Relaxed structures: Fe2Al

Films of Fe2Al with (0001) faces were cut to different thicknesses. Each has the bulk's composition, and bare surfaces. Indices refer to the conventional cell of the ordered crystal (P-3m1). On the cubic axes of the simpler crystal in which Al and Fe aren't told apart, (0001) is of the type {111}. The in-plane lattice was held at the bulk's, and all atoms relaxed.

Fe2Al (P-3m1), spin-polarized, relaxed in PBEsol (VASP):
{"group": "P-3m1", "cell": {"a": 4.005, "c": 2.545}, "sites": [["Al", "1a", 0, 0, 0], ["Fe", "2d", "1/3", "2/3", 0.3787]]}

The (0001) surface of Fe2Al (P-3m1), 5.1 Å film, spin-polarized, relaxed in PBEsol (VASP):
6
Lattice="4.005 0 0 -2.0025 3.4684 0 0 0 17.4622" pbc="T T F"
Fe 2.002 1.156 7.094
Al 0 0 7.281
Fe 0 2.312 8.089
Fe 2.002 1.156 9.373
Al 0 0 10.181
Fe 0 2.312 10.368

The (0001) surface of Fe2Al (P-3m1), 5.1 Å film, spin-polarized, relaxed in LDA (our DFT code) (doubtful):
6
Lattice="3.9455 0 0 -1.9727 3.4169 0 0 0 17.4622" pbc="T T F"
Al 0 0 6.941
Fe 1.973 1.139 7.718
Fe 0 2.278 7.718
Fe 1.973 1.139 9.744
Fe 0 2.278 9.744
Al 0 0 10.521

The (0001) surface of Fe2Al (P-3m1), 5.1 Å film, spin-polarized, relaxed in r2SCAN (our DFT code):
6
Lattice="4.087 0 0 -2.0435 3.5395 0 0 0 17.4622" pbc="T T F"
Fe 2.044 1.18 7.022
Al 0 0 7.361
Fe 0 2.36 8.118
Fe 2.044 1.18 9.344
Al 0 0 10.101
Fe 0 2.36 10.44

The (0001) surface of Fe2Al (P-3m1), 7.6 Å film, spin-polarized, relaxed in PBEsol (VASP):
9
Lattice="4.005 0 0 -2.0025 3.4684 0 0 0 20.0052" pbc="T T F"
Fe 2.002 1.156 6.907
Al 0 0 7.379
Fe 0 2.312 8.293
Fe 2.002 1.156 9.156
Al 0 0 10.003
Fe 0 2.312 10.85
Fe 2.002 1.156 11.713
Al 0 0 12.627
Fe 0 2.312 13.098

The (0001) surface of Fe2Al (P-3m1), 7.6 Å film, spin-polarized, relaxed in LDA (our DFT code):
9
Lattice="3.9455 0 0 -1.9727 3.4169 0 0 0 20.0052" pbc="T T F"
Fe 1.973 1.139 6.977
Al 0 0 7.384
Fe 0 2.278 8.293
Fe 1.973 1.139 9.183
Al 0 0 10.003
Fe 0 2.278 10.822
Fe 1.973 1.139 11.713
Al 0 0 12.622
Fe 0 2.278 13.028

The (0001) surface of Fe2Al (P-3m1), 7.6 Å film, spin-polarized, relaxed in r2SCAN (our DFT code):
9
Lattice="4.087 0 0 -2.0435 3.5395 0 0 0 20.0052" pbc="T T F"
Fe 2.044 1.18 6.845
Al 0 0 7.389
Fe 0 2.36 8.279
Fe 2.044 1.18 9.165
Al 0 0 10.003
Fe 0 2.36 10.84
Fe 2.044 1.18 11.726
Al 0 0 12.616
Fe 0 2.36 13.161

The (0001) surface of Fe2Al (P-3m1), 10.2 Å film, spin-polarized, relaxed in PBEsol (VASP):
12
Lattice="4.005 0 0 -2.0025 3.4684 0 0 0 22.5482" pbc="T T F"
Fe 2.002 1.156 6.879
Al 0 0 7.385
Fe 0 2.312 8.287
Fe 2.002 1.156 9.128
Al 0 0 10
Fe 0 2.312 10.953
Fe 2.002 1.156 11.595
Al 0 0 12.548
Fe 0 2.312 13.42
Fe 2.002 1.156 14.261
Al 0 0 15.164
Fe 0 2.312 15.669

The (0001) surface of Fe2Al (P-3m1), 10.2 Å film, spin-polarized, relaxed in LDA (our DFT code):
12
Lattice="3.9455 0 0 -1.9727 3.4169 0 0 0 22.5482" pbc="T T F"
Fe 1.973 1.139 6.954
Al 0 0 7.407
Fe 0 2.278 8.324
Fe 1.973 1.139 9.163
Al 0 0 10.012
Fe 0 2.278 10.947
Fe 1.973 1.139 11.601
Al 0 0 12.537
Fe 0 2.278 13.385
Fe 1.973 1.139 14.224
Al 0 0 15.142
Fe 0 2.278 15.594

The (0001) surface of Fe2Al (P-3m1), 10.2 Å film, spin-polarized, relaxed in r2SCAN (our DFT code):
12
Lattice="4.087 0 0 -2.0435 3.5395 0 0 0 22.5482" pbc="T T F"
Fe 2.044 1.18 6.808
Al 0 0 7.398
Fe 0 2.36 8.317
Fe 2.044 1.18 9.118
Al 0 0 9.992
Fe 0 2.36 10.894
Fe 2.044 1.18 11.654
Al 0 0 12.556
Fe 0 2.36 13.43
Fe 2.044 1.18 14.231
Al 0 0 15.15
Fe 0 2.36 15.74

The (0001) surface of Fe2Al (P-3m1), 12.7 Å film, spin-polarized, relaxed in PBEsol (VASP):
15
Lattice="4.005 0 0 -2.0025 3.4684 0 0 0 25.0912" pbc="T T F"
Fe 2.002 1.156 6.871
Al 0 0 7.381
Fe 0 2.312 8.287
Fe 2.002 1.156 9.119
Al 0 0 9.998
Fe 0 2.312 10.955
Fe 2.002 1.156 11.595
Al 0 0 12.546
Fe 0 2.312 13.496
Fe 2.002 1.156 14.136
Al 0 0 15.093
Fe 0 2.312 15.973
Fe 2.002 1.156 16.804
Al 0 0 17.71
Fe 0 2.312 18.221

The (0001) surface of Fe2Al (P-3m1), 12.7 Å film, spin-polarized, relaxed in LDA (our DFT code):
15
Lattice="3.9455 0 0 -1.9727 3.4169 0 0 0 25.0912" pbc="T T F"
Fe 1.973 1.139 6.97
Al 0 0 7.419
Fe 0 2.278 8.324
Fe 1.973 1.139 9.175
Al 0 0 10.028
Fe 0 2.278 10.972
Fe 1.973 1.139 11.617
Al 0 0 12.546
Fe 0 2.278 13.474
Fe 1.973 1.139 14.119
Al 0 0 15.063
Fe 0 2.278 15.916
Fe 1.973 1.139 16.767
Al 0 0 17.672
Fe 0 2.278 18.122

The (0001) surface of Fe2Al (P-3m1), 12.7 Å film, spin-polarized, relaxed in r2SCAN (our DFT code):
15
Lattice="4.087 0 0 -2.0435 3.5395 0 0 0 25.0912" pbc="T T F"
Fe 2.044 1.18 6.8
Al 0 0 7.377
Fe 0 2.36 8.298
Fe 2.044 1.18 9.108
Al 0 0 9.977
Fe 0 2.36 10.92
Fe 2.044 1.18 11.627
Al 0 0 12.546
Fe 0 2.36 13.464
Fe 2.044 1.18 14.171
Al 0 0 15.114
Fe 0 2.36 15.984
Fe 2.044 1.18 16.793
Al 0 0 17.714
Fe 0 2.36 18.291
